Computed properties of Ba3Cu6Si2Ge (C2/m)

This crystal was modelled from BaCu2Si (R-3m) by replacing 33.3% of the Si by Ge in an ordered pattern.

Structure relaxed by r2SCAN in our DFT code. Relaxed separately: the hybrid HSE06 (our DFT code), PBEsol (our DFT code) and the machine-learned potential SevenNet-l3i5.

Computing times, on virtual CPUs of a shared AMD EPYC server
Method | k-points | One run
r2SCAN (our DFT code) | 6×6×6 | 2.2 min on 2 CPUs
PBEsol (our DFT code) | 6×6×6 | 2.5 min on 1 CPU
r2SCAN+SOC (our DFT code) | 6×6×6 | 5.3 min on 6 CPUs
MS1 (VASP) | 6×6×6 | not given
HSE06 (our DFT code) | 6×6×6 | 97 s on 12 CPUs
HISS (our DFT code) | 6×6×6 | 97 s on 12 CPUs
SevenNet-l3i5 | n/a | under 1 s on 1 CPU
One run is the wall time to compute the 12-atom cell from scratch, at fixed geometry with those k-points, plus any analysis of its bands, orbitals and charges, which differs between methods.

r2SCAN: This metal's shear constants change too much with the k-mesh or smearing to give. HSE06 tends to make a metal's bands too wide and its moments too large, so a GGA is often nearer to measurement. The density of states is a broadened average over interpolated bands, and can be 20% or more from the value at the Fermi level itself.

Property | Method and value
Formation energy (eV/atom) | r2SCAN gives −0.294, HSE06 gives −0.285, PBEsol gives −0.283, SevenNet-l3i5 gives −0.294
Volume per atom (Å³) | r2SCAN gives 21.49, HSE06 gives 21.96, PBEsol gives 20.86, SevenNet-l3i5 gives 21.93
Bulk modulus (GPa) | r2SCAN gives 62, PBEsol gives 63, SevenNet-l3i5 gives 57
Density of states within 0.4 eV of E_F (states/eV per atom) | r2SCAN gives 0.39, HSE06 gives 0.31, PBEsol gives 0.44

It has no band gap in r2SCAN. It has none in HSE06 or HISS either.

At 0 K, PBEsol finds no imaginary vibration at the zone centre.

The crystal is monoclinic (C2/m). Its primitive cell in POSCAR format:
Ba3Cu6Si2Ge
1.0
2.0972 1.2108 5.6539
-6.287 -3.6298 -0.0024
6.2855 -3.6272 0.0012
Ge Si Cu Ba
1 2 6 3
Direct
0.5 0.8333 0.6667
0.5 0.1666 0.3333
0.5 0.5 0
0.5597 0.1904 0.0039
0.5597 0.5159 0.6667
0.5597 0.8532 0.3294
0.4403 0.4762 0.3294
0.4403 0.8135 0.0039
0.4403 0.1507 0.6667
0 0.9998 0.9997
0 0.3333 0.6667
0 0.6668 0.3337